Relaxed structures: Bi2Br3I3

Sheets with different numbers of (001) layers were taken from layered Bi2Br3I3, stacked as in the bulk. Indices refer to the conventional cell of the ordered crystal (Cm). On the hexagonal axes of the simpler crystal in which Br and I aren't told apart, (001) is of the type {0001}. Each sheet stands free in vacuum, and its atoms and in-plane lattice relaxed.

A sheet of Bi2Br3I3 (Cm), 1 layer, relaxed in PBE+D3(BJ) (GPAW):
8
Lattice="7.3254 0 0 -3.6627 6.3847 0 0 0 16.7103" pbc="T T F"
I 2.457 0 6.461
Br -1.233 2.234 6.715
Br 2.43 4.151 6.715
Bi 3.675 2.121 8.345
Bi 0.013 4.264 8.345
Br 4.83 0 9.953
I 1.24 2.118 10.218
I -2.423 4.266 10.218

A sheet of Bi2Br3I3 (Cm), 2 layers, relaxed in PBE+D3(BJ) (GPAW):
16
Lattice="7.3183 0 0 -3.6591 6.3752 0 0 0 23.4766" pbc="T T F"
I 2.459 0 6.448
Br -1.228 2.238 6.703
Br 2.431 4.137 6.703
Bi 3.678 2.114 8.337
Bi 0.019 4.262 8.337
Br 4.875 0 9.926
I 1.229 2.105 10.197
I -2.43 4.27 10.197
I 2.631 0 13.276
Br -1.005 2.201 13.496
Br 2.654 4.174 13.496
Bi 3.891 2.124 15.117
Bi 0.232 4.251 15.117
Br 5.044 0 16.718
I 1.467 2.12 17.002
I -2.192 4.255 17.002
